Relaxed structures: W2GeSi3

In W2GeSi3, every Ge atom was replaced by Ti, V, Ta or Pt. Each began in the structure of W2GeSi3, and the atoms and the lattice relaxed within its symmetry.

W2TiSi3 (Cm), relaxed in r2SCAN (VASP):
{"group": "Cm", "cell": {"a": 9.011, "b": 3.294, "c": 6.071, "beta": 104.46}, "sites": [["Si", "2a", 0.1211, 0.5, 0.7672], ["Si", "2a", 0.1784, 0.5, 0.3621], ["Si", "2a", 0.3495, 0, 0.1524], ["Ti", "2a", 0.3215, 0, 0.7198], ["W", "2a", 0.0501, 0, 0.0307], ["W", "2a", 0.4794, 0.5, 0.4678]]}

W2TiSi3 (Cm), relaxed in PBEsol (VASP):
{"group": "Cm", "cell": {"a": 8.995, "b": 3.268, "c": 6.06, "beta": 104.86}, "sites": [["Si", "2a", 0.1232, 0.5, 0.77], ["Si", "2a", 0.1792, 0.5, 0.3625], ["Si", "2a", 0.3472, 0, 0.1498], ["Ti", "2a", 0.3228, 0, 0.7193], ["W", "2a", 0.0479, 0, 0.0302], ["W", "2a", 0.4796, 0.5, 0.4682]]}

W2VSi3 (Cm), relaxed in PBEsol (VASP):
{"group": "Cm", "cell": {"a": 8.827, "b": 3.235, "c": 6.013, "beta": 104.54}, "sites": [["Si", "2a", 0.1284, 0.5, 0.7654], ["Si", "2a", 0.1801, 0.5, 0.3617], ["Si", "2a", 0.3451, 0, 0.1506], ["V", "2a", 0.3252, 0, 0.7326], ["W", "2a", 0.0428, 0, 0.0192], ["W", "2a", 0.4784, 0.5, 0.4705]]}

W2TaSi3 (Cm), relaxed in PBEsol (VASP):
{"group": "Cm", "cell": {"a": 9.022, "b": 3.287, "c": 6.125, "beta": 104.13}, "sites": [["Si", "2a", 0.1178, 0.5, 0.7635], ["Si", "2a", 0.18, 0.5, 0.3574], ["Si", "2a", 0.3506, 0, 0.1569], ["Ta", "2a", 0.3217, 0, 0.7303], ["W", "2a", 0.0492, 0, 0.0252], ["W", "2a", 0.4806, 0.5, 0.4667]]}

W2PtSi3 (Cm), relaxed in PBEsol (VASP):
{"group": "Cm", "cell": {"a": 8.56, "b": 3.085, "c": 6.928, "beta": 112.28}, "sites": [["Pt", "2a", 0.3421, 0, 0.6753], ["Si", "2a", 0.1629, 0.5, 0.837], ["Si", "2a", 0.1773, 0.5, 0.3353], ["Si", "2a", 0.3227, 0, 0.1604], ["W", "2a", 0.4974, 0.5, 0.0302], ["W", "2a", 0.4975, 0.5, 0.4618]]}

W2PtSi3 (Cm), held on the lattice of W2GeSi3, relaxed in r2SCAN (VASP):
{"group": "Cm", "cell": {"a": 8.533, "b": 3.241, "c": 6.487, "beta": 112.32}, "sites": [["Pt", "2a", 0.3355, 0, 0.671], ["Si", "2a", 0.163, 0.5, 0.8378], ["Si", "2a", 0.1744, 0.5, 0.3329], ["Si", "2a", 0.3279, 0, 0.1633], ["W", "2a", 0.4995, 0.5, 0.4725], ["W", "2a", 0.4999, 0.5, 0.0226]]}

W2PtSi3 (Cm), held on the lattice of W2GeSi3, relaxed in PBEsol (VASP):
{"group": "Cm", "cell": {"a": 8.541, "b": 3.23, "c": 6.465, "beta": 112.22}, "sites": [["Pt", "2a", 0.3349, 0, 0.6709], ["Si", "2a", 0.1628, 0.5, 0.8359], ["Si", "2a", 0.1747, 0.5, 0.3349], ["Si", "2a", 0.3278, 0, 0.1628], ["W", "2a", 0.0004, 0, 0.0216], ["W", "2a", 0.4994, 0.5, 0.4739]]}
